Relaxed structures: LiCaN

Biaxial strain was applied to LiCaN in the (001) plane. Positive strain is tensile. Indices refer to the conventional cell of the ordered crystal (Pnma). The atoms and the rest of the lattice relaxed, so that the only stress is the imposed one.

LiCaN (Pnma), relaxed in PBEsol (VASP):
{"group": "Pnma", "cell": {"a": 8.413, "b": 3.63, "c": 5.486}, "sites": [["Ca", "4c", 0.1561, 0.25, 0.0269], ["Li", "4c", 0.0483, 0.25, 0.5745], ["N", "4c", 0.093, 0.75, 0.7411]]}

LiCaN (Pnma), relaxed in vdW-DF (SIESTA):
{"group": "Pnma", "cell": {"a": 8.596, "b": 3.712, "c": 5.612}, "sites": [["Ca", "4c", 0.1562, 0.25, 0.0279], ["Li", "4c", 0.0479, 0.25, 0.5758], ["N", "4c", 0.0934, 0.75, 0.7414]]}

LiCaN (Pnma), -2% biaxial strain in the (001) plane, relaxed in PBEsol (VASP):
{"group": "Pnma", "cell": {"a": 8.245, "b": 3.557, "c": 5.57}, "sites": [["Ca", "4c", 0.1578, 0.25, 0.0249], ["Li", "4c", 0.046, 0.25, 0.5792], ["N", "4c", 0.0906, 0.75, 0.7414]]}

LiCaN (Pnma), -2% biaxial strain in the (001) plane, relaxed in vdW-DF (SIESTA):
{"group": "Pnma", "cell": {"a": 8.425, "b": 3.637, "c": 5.693}, "sites": [["Ca", "4c", 0.1578, 0.25, 0.0263], ["Li", "4c", 0.0459, 0.25, 0.5809], ["N", "4c", 0.0912, 0.75, 0.7418]]}

LiCaN (Pnma), -1% biaxial strain in the (001) plane, relaxed in PBEsol (VASP):
{"group": "Pnma", "cell": {"a": 8.329, "b": 3.594, "c": 5.527}, "sites": [["Ca", "4c", 0.1569, 0.25, 0.026], ["Li", "4c", 0.0474, 0.25, 0.5767], ["N", "4c", 0.0919, 0.75, 0.7412]]}

LiCaN (Pnma), -1% biaxial strain in the (001) plane, relaxed in vdW-DF (SIESTA):
{"group": "Pnma", "cell": {"a": 8.511, "b": 3.675, "c": 5.652}, "sites": [["Ca", "4c", 0.1569, 0.25, 0.0272], ["Li", "4c", 0.047, 0.25, 0.5781], ["N", "4c", 0.0924, 0.75, 0.7416]]}

LiCaN (Pnma), +1% biaxial strain in the (001) plane, relaxed in PBEsol (VASP):
{"group": "Pnma", "cell": {"a": 8.497, "b": 3.666, "c": 5.447}, "sites": [["Ca", "4c", 0.1555, 0.25, 0.0277], ["Li", "4c", 0.0488, 0.25, 0.5726], ["N", "4c", 0.0938, 0.75, 0.741]]}

LiCaN (Pnma), +1% biaxial strain in the (001) plane, relaxed in vdW-DF (SIESTA):
{"group": "Pnma", "cell": {"a": 8.683, "b": 3.749, "c": 5.574}, "sites": [["Ca", "4c", 0.1556, 0.25, 0.0285], ["Li", "4c", 0.0483, 0.25, 0.5738], ["N", "4c", 0.0942, 0.75, 0.7412]]}

LiCaN (Pnma), +2% biaxial strain in the (001) plane, relaxed in PBEsol (VASP):
{"group": "Pnma", "cell": {"a": 8.581, "b": 3.702, "c": 5.408}, "sites": [["Ca", "4c", 0.1551, 0.25, 0.0285], ["Li", "4c", 0.0486, 0.25, 0.5715], ["N", "4c", 0.0945, 0.75, 0.741]]}

LiCaN (Pnma), +2% biaxial strain in the (001) plane, relaxed in vdW-DF (SIESTA):
{"group": "Pnma", "cell": {"a": 8.769, "b": 3.786, "c": 5.538}, "sites": [["Ca", "4c", 0.1551, 0.25, 0.0291], ["Li", "4c", 0.0484, 0.25, 0.572], ["N", "4c", 0.0949, 0.75, 0.741]]}

LiCaN (Pnma), +2% biaxial strain in the (001) plane, other dimensions held, relaxed in PBEsol (VASP):
{"group": "Pnma", "cell": {"a": 8.581, "b": 3.702, "c": 5.486}, "sites": [["Ca", "4c", 0.1553, 0.25, 0.0278], ["Li", "4c", 0.0482, 0.25, 0.5733], ["N", "4c", 0.0938, 0.75, 0.7415]]}

LiCaN (Pnma), +2% biaxial strain in the (001) plane, other dimensions held, relaxed in vdW-DF (SIESTA):
{"group": "Pnma", "cell": {"a": 8.769, "b": 3.786, "c": 5.613}, "sites": [["Ca", "4c", 0.1553, 0.25, 0.0285], ["Li", "4c", 0.0482, 0.25, 0.5739], ["N", "4c", 0.0943, 0.75, 0.7417]]}
